Relaxed structures: Ag4BC23F20

A second B atom was put on C sites at different distances from the first, in B-doped AgC6F5. All runs used one cell of 48 atoms, in which the atoms and the lattice relaxed.

Ag4BC23F20 (Imm2), spin-polarized, relaxed in r2SCAN+D3(BJ):
{"group": "Imm2", "cell": {"a": 9.913, "b": 11.022, "c": 11.343}, "sites": [["Ag", "4d", 0, 0.1198, 0.01], ["Ag", "4d", 0, 0.3738, 0.9989], ["B", "2a", 0, 0, 0.8523], ["C", "2a", 0, 0, 0.5975], ["C", "2b", 0, 0.5, 0.6001], ["C", "2b", 0, 0.5, 0.8494], ["C", "4c", 0.1188, 0.5, 0.783], ["C", "4c", 0.121, 0.5, 0.6612], ["C", "4c", 0.1246, 0, 0.6562], ["C", "4c", 0.1287, 0, 0.7766], ["C", "4d", 0, 0.2501, 0.4023], ["C", "4d", 0, 0.2581, 0.1536], ["C", "8e", 0.1187, 0.2551, 0.2195], ["C", "8e", 0.1211, 0.2514, 0.3414], ["F", "2a", 0, 0, 0.481], ["F", "2b", 0, 0.5, 0.4831], ["F", "4c", 0.2357, 0, 0.5893], ["F", "4c", 0.2369, 0.5, 0.6012], ["F", "4c", 0.2393, 0.5, 0.8373], ["F", "4c", 0.2476, 0.5, 0.3252], ["F", "4d", 0, 0.2478, 0.5196], ["F", "8e", 0.2371, 0.25, 0.4012], ["F", "8e", 0.2391, 0.2561, 0.1649]]}

Ag4BC23F20 (Imm2), spin-polarized, relaxed in rVV10:
{"group": "Imm2", "cell": {"a": 9.944, "b": 11.135, "c": 11.353}, "sites": [["Ag", "4d", 0, 0.1204, 0.009], ["Ag", "4d", 0, 0.3738, 0.9989], ["B", "2a", 0, 0, 0.8503], ["C", "2a", 0, 0, 0.5945], ["C", "2b", 0, 0.5, 0.5968], ["C", "2b", 0, 0.5, 0.8473], ["C", "4c", 0.1191, 0.5, 0.7807], ["C", "4c", 0.1213, 0.5, 0.6583], ["C", "4c", 0.1248, 0, 0.6537], ["C", "4c", 0.1287, 0, 0.7748], ["C", "4d", 0, 0.2501, 0.4055], ["C", "4d", 0, 0.2581, 0.1556], ["C", "8e", 0.1191, 0.2551, 0.2217], ["C", "8e", 0.1214, 0.2513, 0.3442], ["F", "2a", 0, 0, 0.4763], ["F", "2b", 0, 0.5, 0.4781], ["F", "4c", 0.2374, 0, 0.586], ["F", "4c", 0.2385, 0.5, 0.5974], ["F", "4c", 0.2412, 0.5, 0.8356], ["F", "4c", 0.246, 0.5, 0.3241], ["F", "4d", 0, 0.2476, 0.5245], ["F", "8e", 0.2388, 0.2498, 0.4049], ["F", "8e", 0.241, 0.256, 0.1663]]}

Ag4BC23F20 (Imm2), spin-polarized, relaxed in r2SCAN+D4:
{"group": "Imm2", "cell": {"a": 9.909, "b": 11.031, "c": 11.355}, "sites": [["Ag", "4d", 0, 0.1198, 0.0101], ["Ag", "4d", 0, 0.3738, 0.9989], ["B", "2a", 0, 0, 0.8526], ["C", "2a", 0, 0, 0.598], ["C", "2b", 0, 0.5, 0.6009], ["C", "2b", 0, 0.5, 0.8498], ["C", "4c", 0.1187, 0.5, 0.7836], ["C", "4c", 0.121, 0.5, 0.6619], ["C", "4c", 0.1247, 0, 0.6566], ["C", "4c", 0.1287, 0, 0.7769], ["C", "4d", 0, 0.2502, 0.4017], ["C", "4d", 0, 0.258, 0.1532], ["C", "8e", 0.1187, 0.255, 0.2191], ["C", "8e", 0.1211, 0.2514, 0.3408], ["F", "2a", 0, 0, 0.4817], ["F", "2b", 0, 0.5, 0.484], ["F", "4c", 0.2358, 0, 0.5898], ["F", "4c", 0.237, 0.5, 0.602], ["F", "4c", 0.2393, 0.5, 0.8377], ["F", "4c", 0.2475, 0.5, 0.3254], ["F", "4d", 0, 0.2478, 0.5188], ["F", "8e", 0.2371, 0.25, 0.4005], ["F", "8e", 0.2391, 0.256, 0.1645]]}

Ag2BC11F10 (Cm), close pair, relaxed in r2SCAN+D3(BJ):
{"group": "Cm", "cell": {"a": 15.037, "b": 11.003, "c": 9.917, "beta": 130.5}, "sites": [["Ag", "4b", 0.3592, 0.3815, 0.9811], ["Ag", "4b", 0.3762, 0.1263, 0.9959], ["B", "2a", 0.0162, 0, 0.1413], ["B", "2a", 0.0998, 0, 0.3686], ["C", "2a", 0.025, 0.5, 0.1465], ["C", "2a", 0.0853, 0.5, 0.3284], ["C", "2a", 0.0914, 0, 0.0898], ["C", "2a", 0.0963, 0.5, 0.1022], ["C", "2a", 0.2059, 0.5, 0.4568], ["C", "2a", 0.2101, 0, 0.2142], ["C", "2a", 0.2171, 0.5, 0.2265], ["C", "2a", 0.2343, 0, 0.4864], ["C", "2a", 0.2721, 0.5, 0.4052], ["C", "2a", 0.2798, 0, 0.4063], ["C", "4b", 0.0341, 0.2482, 0.7788], ["C", "4b", 0.0354, 0.2467, 0.538], ["C", "4b", 0.155, 0.2436, 0.8964], ["C", "4b", 0.1561, 0.2417, 0.6602], ["C", "4b", 0.221, 0.2388, 0.8432], ["C", "4b", 0.4742, 0.2511, 0.5983], ["F", "2a", 0.026, 0.5, 0.3869], ["F", "2a", 0.0481, 0, 0.9192], ["F", "2a", 0.0487, 0.5, 0.9316], ["F", "2a", 0.0562, 0, 0.45], ["F", "2a", 0.2597, 0.5, 0.6294], ["F", "2a", 0.2751, 0, 0.1672], ["F", "2a", 0.2819, 0.5, 0.1783], ["F", "2a", 0.309, 0, 0.6652], ["F", "2a", 0.3879, 0.5, 0.5264], ["F", "2a", 0.3948, 0, 0.499], ["F", "4b", 0.2087, 0.2437, 0.0699], ["F", "4b", 0.2106, 0.2383, 0.5936], ["F", "4b", 0.358, 0.2486, 0.4828], ["F", "4b", 0.4743, 0.249, 0.8354], ["F", "4b", 0.4768, 0.253, 0.3638]]}

Ag2BC11F10 (Cm), close pair, relaxed in rVV10:
{"group": "Cm", "cell": {"a": 15.072, "b": 11.119, "c": 9.96, "beta": 130.7}, "sites": [["Ag", "4b", 0.3599, 0.381, 0.9812], ["Ag", "4b", 0.3764, 0.1263, 0.9969], ["B", "2a", 0.0185, 0, 0.1432], ["B", "2a", 0.1007, 0, 0.3698], ["C", "2a", 0.0276, 0.5, 0.1491], ["C", "2a", 0.0896, 0.5, 0.3321], ["C", "2a", 0.0945, 0, 0.0932], ["C", "2a", 0.0981, 0.5, 0.103], ["C", "2a", 0.211, 0.5, 0.4599], ["C", "2a", 0.214, 0, 0.2192], ["C", "2a", 0.2198, 0.5, 0.2267], ["C", "2a", 0.2358, 0, 0.4896], ["C", "2a", 0.2765, 0.5, 0.4065], ["C", "2a", 0.283, 0, 0.4117], ["C", "4b", 0.031, 0.2477, 0.7762], ["C", "4b", 0.0316, 0.2468, 0.5345], ["C", "4b", 0.1527, 0.243, 0.8945], ["C", "4b", 0.1532, 0.2417, 0.6572], ["C", "4b", 0.2187, 0.2385, 0.8409], ["C", "4b", 0.4703, 0.2512, 0.5949], ["F", "2a", 0.0307, 0.5, 0.3931], ["F", "2a", 0.0486, 0.5, 0.9296], ["F", "2a", 0.0507, 0, 0.9204], ["F", "2a", 0.0553, 0, 0.4497], ["F", "2a", 0.2671, 0.5, 0.6351], ["F", "2a", 0.2806, 0, 0.1731], ["F", "2a", 0.2845, 0.5, 0.1764], ["F", "2a", 0.3105, 0, 0.6708], ["F", "2a", 0.3943, 0.5, 0.5284], ["F", "2a", 0.4002, 0, 0.5087], ["F", "4b", 0.2076, 0.2428, 0.0704], ["F", "4b", 0.2082, 0.2387, 0.5897], ["F", "4b", 0.3522, 0.2485, 0.4777], ["F", "4b", 0.4705, 0.2496, 0.8334], ["F", "4b", 0.4718, 0.2522, 0.3579]]}

Ag2BC11F10 (Cm), close pair, relaxed in r2SCAN+D4:
{"group": "Cm", "cell": {"a": 15.044, "b": 11.01, "c": 9.933, "beta": 130.55}, "sites": [["Ag", "4b", 0.3589, 0.3815, 0.9809], ["Ag", "4b", 0.3763, 0.1263, 0.9958], ["B", "2a", 0.016, 0, 0.1412], ["B", "2a", 0.0998, 0, 0.3684], ["C", "2a", 0.025, 0.5, 0.1465], ["C", "2a", 0.0852, 0.5, 0.3281], ["C", "2a", 0.0911, 0, 0.0897], ["C", "2a", 0.0964, 0.5, 0.1027], ["C", "2a", 0.2057, 0.5, 0.4567], ["C", "2a", 0.2099, 0, 0.2139], ["C", "2a", 0.2173, 0.5, 0.2272], ["C", "2a", 0.2344, 0, 0.486], ["C", "2a", 0.2722, 0.5, 0.4055], ["C", "2a", 0.2797, 0, 0.4059], ["C", "4b", 0.0342, 0.2481, 0.7786], ["C", "4b", 0.0354, 0.2466, 0.5383], ["C", "4b", 0.1551, 0.2435, 0.8962], ["C", "4b", 0.1562, 0.2416, 0.6604], ["C", "4b", 0.2211, 0.2387, 0.8432], ["C", "4b", 0.4742, 0.2512, 0.5984], ["F", "2a", 0.0258, 0.5, 0.3862], ["F", "2a", 0.0477, 0, 0.9192], ["F", "2a", 0.049, 0.5, 0.9324], ["F", "2a", 0.0564, 0, 0.4498], ["F", "2a", 0.2594, 0.5, 0.629], ["F", "2a", 0.2747, 0, 0.1669], ["F", "2a", 0.2822, 0.5, 0.1794], ["F", "2a", 0.3092, 0, 0.6647], ["F", "2a", 0.388, 0.5, 0.527], ["F", "2a", 0.3947, 0, 0.4985], ["F", "4b", 0.2088, 0.2436, 0.0695], ["F", "4b", 0.2106, 0.2381, 0.5941], ["F", "4b", 0.358, 0.2486, 0.4829], ["F", "4b", 0.4744, 0.249, 0.8351], ["F", "4b", 0.4769, 0.253, 0.3642]]}

Ag2BC11F10 (Cm), middle pair, spin-polarized, relaxed in r2SCAN+D3(BJ):
{"group": "Cm", "cell": {"a": 15.089, "b": 11.017, "c": 9.888, "beta": 130.75}, "sites": [["Ag", "4b", 0.3627, 0.3798, 0.9854], ["Ag", "4b", 0.376, 0.1261, 0.999], ["B", "2a", 0.0193, 0, 0.1475], ["B", "2a", 0.2273, 0, 0.4854], ["C", "2a", 0.0249, 0.5, 0.1475], ["C", "2a", 0.0903, 0.5, 0.332], ["C", "2a", 0.0912, 0.5, 0.095], ["C", "2a", 0.0919, 0, 0.3483], ["C", "2a", 0.0985, 0, 0.1021], ["C", "2a", 0.2112, 0.5, 0.4553], ["C", "2a", 0.2122, 0.5, 0.2138], ["C", "2a", 0.2229, 0, 0.2243], ["C", "2a", 0.2724, 0.5, 0.3953], ["C", "2a", 0.2874, 0, 0.4055], ["C", "4b", 0.0334, 0.2474, 0.5388], ["C", "4b", 0.0355, 0.2471, 0.7835], ["C", "4b", 0.1544, 0.2432, 0.6604], ["C", "4b", 0.1564, 0.2434, 0.9002], ["C", "4b", 0.221, 0.2403, 0.8449], ["C", "4b", 0.4739, 0.2515, 0.6015], ["F", "2a", 0.036, 0.5, 0.3985], ["F", "2a", 0.0382, 0.5, 0.9209], ["F", "2a", 0.0399, 0, 0.4187], ["F", "2a", 0.0534, 0, 0.9324], ["F", "2a", 0.2704, 0.5, 0.6308], ["F", "2a", 0.272, 0.5, 0.1574], ["F", "2a", 0.2774, 0, 0.1596], ["F", "2a", 0.2905, 0, 0.6607], ["F", "2a", 0.3886, 0.5, 0.5118], ["F", "2a", 0.4039, 0, 0.5104], ["F", "4b", 0.2075, 0.2418, 0.5915], ["F", "4b", 0.2114, 0.2426, 0.0753], ["F", "4b", 0.3576, 0.2488, 0.4873], ["F", "4b", 0.4731, 0.2503, 0.3631], ["F", "4b", 0.4771, 0.2514, 0.8423]]}

Ag2BC11F10 (Cm), middle pair, spin-polarized, relaxed in rVV10:
{"group": "Cm", "cell": {"a": 15.141, "b": 11.128, "c": 9.934, "beta": 130.91}, "sites": [["Ag", "4b", 0.3641, 0.3788, 0.9875], ["Ag", "4b", 0.376, 0.1261, 0.9993], ["B", "2a", 0.0216, 0, 0.1509], ["B", "2a", 0.2295, 0, 0.4862], ["C", "2a", 0.027, 0.5, 0.1498], ["C", "2a", 0.0926, 0.5, 0.3347], ["C", "2a", 0.0936, 0.5, 0.0975], ["C", "2a", 0.0937, 0, 0.3496], ["C", "2a", 0.1006, 0, 0.1054], ["C", "2a", 0.2141, 0.5, 0.4589], ["C", "2a", 0.2152, 0.5, 0.2172], ["C", "2a", 0.2264, 0, 0.2266], ["C", "2a", 0.2756, 0.5, 0.3993], ["C", "2a", 0.2909, 0, 0.4068], ["C", "4b", 0.0304, 0.2475, 0.5354], ["C", "4b", 0.0326, 0.2472, 0.7805], ["C", "4b", 0.152, 0.243, 0.6579], ["C", "4b", 0.1541, 0.2433, 0.898], ["C", "4b", 0.2188, 0.2401, 0.8429], ["C", "4b", 0.4706, 0.2512, 0.598], ["F", "2a", 0.0375, 0.5, 0.4016], ["F", "2a", 0.04, 0.5, 0.9211], ["F", "2a", 0.0426, 0, 0.4233], ["F", "2a", 0.0541, 0, 0.9337], ["F", "2a", 0.2741, 0.5, 0.6365], ["F", "2a", 0.2759, 0.5, 0.1607], ["F", "2a", 0.2798, 0, 0.1586], ["F", "2a", 0.2944, 0, 0.663], ["F", "2a", 0.3935, 0.5, 0.5179], ["F", "2a", 0.4089, 0, 0.5154], ["F", "4b", 0.2058, 0.2414, 0.5885], ["F", "4b", 0.2098, 0.2424, 0.0755], ["F", "4b", 0.3525, 0.2481, 0.4818], ["F", "4b", 0.4692, 0.2499, 0.3577], ["F", "4b", 0.4734, 0.2512, 0.8397]]}

Ag2BC11F10 (Cm), middle pair, spin-polarized, relaxed in r2SCAN+D4:
{"group": "Cm", "cell": {"a": 15.103, "b": 11.029, "c": 9.888, "beta": 130.72}, "sites": [["Ag", "4b", 0.3627, 0.3798, 0.9858], ["Ag", "4b", 0.376, 0.1262, 0.999], ["B", "2a", 0.019, 0, 0.1477], ["B", "2a", 0.2268, 0, 0.4852], ["C", "2a", 0.0243, 0.5, 0.1472], ["C", "2a", 0.0894, 0.5, 0.3315], ["C", "2a", 0.0908, 0.5, 0.095], ["C", "2a", 0.0916, 0, 0.3485], ["C", "2a", 0.0979, 0, 0.1019], ["C", "2a", 0.2101, 0.5, 0.455], ["C", "2a", 0.2115, 0.5, 0.2139], ["C", "2a", 0.2221, 0, 0.2237], ["C", "2a", 0.2714, 0.5, 0.3953], ["C", "2a", 0.2866, 0, 0.4049], ["C", "4b", 0.0344, 0.2474, 0.5392], ["C", "4b", 0.0361, 0.2471, 0.7834], ["C", "4b", 0.1552, 0.2433, 0.661], ["C", "4b", 0.1568, 0.2435, 0.9002], ["C", "4b", 0.2215, 0.2404, 0.8453], ["C", "4b", 0.4748, 0.2515, 0.6016], ["F", "2a", 0.035, 0.5, 0.3976], ["F", "2a", 0.038, 0.5, 0.921], ["F", "2a", 0.0398, 0, 0.4191], ["F", "2a", 0.0527, 0, 0.9321], ["F", "2a", 0.2689, 0.5, 0.6303], ["F", "2a", 0.2714, 0.5, 0.1577], ["F", "2a", 0.2764, 0, 0.1587], ["F", "2a", 0.2901, 0, 0.6605], ["F", "2a", 0.3874, 0.5, 0.5119], ["F", "2a", 0.4029, 0, 0.5094], ["F", "4b", 0.2084, 0.2418, 0.5924], ["F", "4b", 0.2115, 0.2427, 0.0752], ["F", "4b", 0.3587, 0.2489, 0.4872], ["F", "4b", 0.4744, 0.2503, 0.3637], ["F", "4b", 0.4776, 0.2514, 0.842]]}

Ag2BC11F10 (Cm), far pair, spin-polarized, relaxed in r2SCAN+D3(BJ):
{"group": "Cm", "cell": {"a": 15.741, "b": 10.045, "c": 10.937, "beta": 133.77}, "sites": [["Ag", "2a", 0.0118, 0, 0.7688], ["Ag", "2a", 0.4884, 0.5, 0.2317], ["Ag", "2a", 0.4999, 0.5, 0], ["Ag", "2a", 0.5, 0.5, 0.5001], ["B", "2a", 0.1507, 0, 0.2842], ["B", "2a", 0.3493, 0.5, 0.7158], ["C", "2a", 0.0956, 0.5, 0.4708], ["C", "2a", 0.0973, 0.5, 0.9721], ["C", "2a", 0.1546, 0, 0.7704], ["C", "2a", 0.3454, 0.5, 0.2298], ["C", "2a", 0.4027, 0, 0.0279], ["C", "2a", 0.4044, 0, 0.5291], ["C", "4b", 0.154, 0.3769, 0.5281], ["C", "4b", 0.158, 0.3805, 0.0344], ["C", "4b", 0.2204, 0.1172, 0.8397], ["C", "4b", 0.2258, 0.1271, 0.3552], ["C", "4b", 0.2742, 0.3729, 0.6447], ["C", "4b", 0.2796, 0.3828, 0.1604], ["C", "4b", 0.342, 0.1195, 0.9656], ["C", "4b", 0.346, 0.1231, 0.4718], ["F", "2a", 0.0196, 0.5, 0.1476], ["F", "2a", 0.0208, 0.5, 0.6432], ["F", "2a", 0.4792, 0, 0.3568], ["F", "2a", 0.4804, 0, 0.8523], ["F", "4b", 0.0872, 0.2674, 0.4627], ["F", "4b", 0.0982, 0.2662, 0.9727], ["F", "4b", 0.1661, 0.236, 0.7841], ["F", "4b", 0.1773, 0.2491, 0.3073], ["F", "4b", 0.3227, 0.2509, 0.6926], ["F", "4b", 0.3339, 0.264, 0.216], ["F", "4b", 0.4018, 0.2338, 0.0273], ["F", "4b", 0.4128, 0.2326, 0.5373]]}

Ag2BC11F10 (Cm), far pair, spin-polarized, relaxed in r2SCAN+D4:
{"group": "Cm", "cell": {"a": 15.741, "b": 10.055, "c": 10.943, "beta": 133.75}, "sites": [["Ag", "2a", 0.0119, 0, 0.7689], ["Ag", "2a", 0.4882, 0.5, 0.2314], ["Ag", "2a", 0.4999, 0.5, 0], ["Ag", "2a", 0.5, 0.5, 0.5001], ["B", "2a", 0.1507, 0, 0.2841], ["B", "2a", 0.3493, 0.5, 0.7158], ["C", "2a", 0.0957, 0.5, 0.4709], ["C", "2a", 0.0976, 0.5, 0.9724], ["C", "2a", 0.1544, 0, 0.77], ["C", "2a", 0.3456, 0.5, 0.2301], ["C", "2a", 0.4024, 0, 0.0276], ["C", "2a", 0.4043, 0, 0.5291], ["C", "4b", 0.1541, 0.377, 0.5282], ["C", "4b", 0.1583, 0.3806, 0.0347], ["C", "4b", 0.2202, 0.117, 0.8393], ["C", "4b", 0.2257, 0.127, 0.3552], ["C", "4b", 0.2743, 0.373, 0.6447], ["C", "4b", 0.2798, 0.383, 0.1607], ["C", "4b", 0.3417, 0.1194, 0.9653], ["C", "4b", 0.3459, 0.123, 0.4718], ["F", "2a", 0.0193, 0.5, 0.1472], ["F", "2a", 0.0206, 0.5, 0.6431], ["F", "2a", 0.4794, 0, 0.3569], ["F", "2a", 0.4807, 0, 0.8527], ["F", "4b", 0.0873, 0.2677, 0.4628], ["F", "4b", 0.0985, 0.2664, 0.973], ["F", "4b", 0.166, 0.2357, 0.7837], ["F", "4b", 0.1772, 0.2489, 0.3072], ["F", "4b", 0.3228, 0.2511, 0.6927], ["F", "4b", 0.334, 0.2643, 0.2164], ["F", "4b", 0.4015, 0.2336, 0.027], ["F", "4b", 0.4127, 0.2323, 0.5372]]}
